Relaxed structures: RuAg2O2F4

In RuAg2O2F4, every Ag atom was replaced by Cu or Au. Each began in the structure of RuAg2O2F4, and the atoms and the lattice relaxed within its symmetry.

RuAg2O2F4 (C2/m), relaxed in PBEsol (GPAW):
{"group": "C2/m", "cell": {"a": 9.988, "b": 5.605, "c": 5.412, "beta": 120.59}, "sites": [["Ag", "4i", 0.2366, 0.5, 0.2395], ["F", "8j", 0.0844, 0.2419, 0.8531], ["O", "4i", 0.1751, 0, 0.3251], ["Ru", "2a", 0, 0, 0]]}

RuAg2O2F4 (C2/m), relaxed in AM05 (VASP):
{"group": "C2/m", "cell": {"a": 10.8, "b": 5.801, "c": 5.731, "beta": 120.74}, "sites": [["Ag", "4i", 0.24, 0, 0.7161], ["F", "8j", 0.1002, 0.2298, 0.2923], ["O", "4i", 0.1439, 0, 0.9472], ["Ru", "2a", 0, 0, 0]]}

RuAg2O2F4 (C2/m), relaxed in LDA (Quantum ESPRESSO):
{"group": "C2/m", "cell": {"a": 9.76, "b": 5.444, "c": 5.341, "beta": 120.14}, "sites": [["Ag", "4i", 0.2356, 0.5, 0.2419], ["F", "8j", 0.0854, 0.2454, 0.8487], ["O", "4i", 0.1798, 0, 0.3256], ["Ru", "2a", 0, 0, 0]]}

RuAg2O2F4 (C2/m), relaxed in LDA+U (SIESTA):
{"group": "C2/m", "cell": {"a": 9.18, "b": 5.54, "c": 5.224, "beta": 119.53}, "sites": [["Ag", "4i", 0.2215, 0.5, 0.2411], ["F", "8j", 0.0761, 0.248, 0.8259], ["O", "4i", 0.1981, 0, 0.3165], ["Ru", "2a", 0, 0, 0]]}

RuCu2O2F4 (C2/m), unstable to distortion according to a learned potential, relaxed in r2SCAN (VASP):
{"group": "C2/m", "cell": {"a": 10.237, "b": 5.402, "c": 5.157, "beta": 117.13}, "sites": [["Cu", "4i", 0.2469, 0.5, 0.2805], ["F", "8j", 0.1093, 0.2462, 0.3153], ["O", "4i", 0.1467, 0, 0.9097], ["Ru", "2a", 0, 0, 0]]}

RuCu2O2F4 (C2/m), unstable to distortion according to a learned potential, relaxed in LDA+U (SIESTA):
{"group": "C2/m", "cell": {"a": 9.601, "b": 5.325, "c": 4.942, "beta": 118.16}, "sites": [["Cu", "4i", 0.2397, 0.5, 0.2803], ["F", "8j", 0.0952, 0.2455, 0.3371], ["O", "4i", 0.1766, 0, 0.9743], ["Ru", "2a", 0, 0, 0]]}

RuAu2O2F4 (C2/m), unstable to distortion according to a learned potential, relaxed in LDA (Quantum ESPRESSO):
{"group": "C2/m", "cell": {"a": 11.706, "b": 5.009, "c": 4.934, "beta": 112.12}, "sites": [["Au", "4i", 0.2463, 0, 0.6755], ["F", "8j", 0.118, 0.2578, 0.9684], ["O", "4i", 0.0811, 0, 0.3806], ["Ru", "2a", 0, 0, 0]]}

RuAu2O2F4 (C2/m), unstable to distortion according to a learned potential, relaxed in r2SCAN (VASP) (doubtful: it relaxed to a cell whose proportions differ from the given one's by over 8%):
{"group": "C2/m", "cell": {"a": 11.699, "b": 5.362, "c": 5.386, "beta": 116.22}, "sites": [["Au", "4i", 0.2485, 0.5, 0.2944], ["F", "8j", 0.1102, 0.2577, 0.9533], ["O", "4i", 0.0997, 0, 0.3554], ["Ru", "2a", 0, 0, 0]]}

RuAu2O2F4 (C2/m), unstable to distortion according to a learned potential, relaxed in LDA+U (SIESTA):
{"group": "C2/m", "cell": {"a": 11.591, "b": 5.004, "c": 4.831, "beta": 110.53}, "sites": [["Au", "4i", 0.2486, 0, 0.6736], ["F", "8j", 0.117, 0.2587, 0.9556], ["O", "4i", 0.0815, 0, 0.385], ["Ru", "2a", 0, 0, 0]]}

RuCu2O2F4 (C2/m), held on the lattice of RuAg2O2F4, relaxed in PBEsol (GPAW):
{"group": "C2/m", "cell": {"a": 9.973, "b": 5.61, "c": 5.406, "beta": 120.57}, "sites": [["Cu", "4i", 0.2395, 0.5, 0.2478], ["F", "8j", 0.1123, 0.26, 0.937], ["O", "4i", 0.1385, 0, 0.3705], ["Ru", "2a", 0, 0, 0]]}

RuCu2O2F4 (C2/m), held on the lattice of RuAg2O2F4, relaxed in r2SCAN (VASP):
{"group": "C2/m", "cell": {"a": 9.844, "b": 5.715, "c": 5.441, "beta": 121.04}, "sites": [["Cu", "4i", 0.2357, 0.5, 0.2461], ["F", "8j", 0.1106, 0.2626, 0.9365], ["O", "4i", 0.1428, 0, 0.3727], ["Ru", "2a", 0, 0, 0]]}

RuCu2O2F4 (C2/m), held on the lattice of RuAg2O2F4, relaxed in LDA+U (SIESTA):
{"group": "C2/m", "cell": {"a": 9.188, "b": 5.535, "c": 5.23, "beta": 119.61}, "sites": [["Cu", "4i", 0.2371, 0.5, 0.2366], ["F", "8j", 0.1004, 0.2611, 0.8867], ["O", "4i", 0.169, 0, 0.3653], ["Ru", "2a", 0, 0, 0]]}
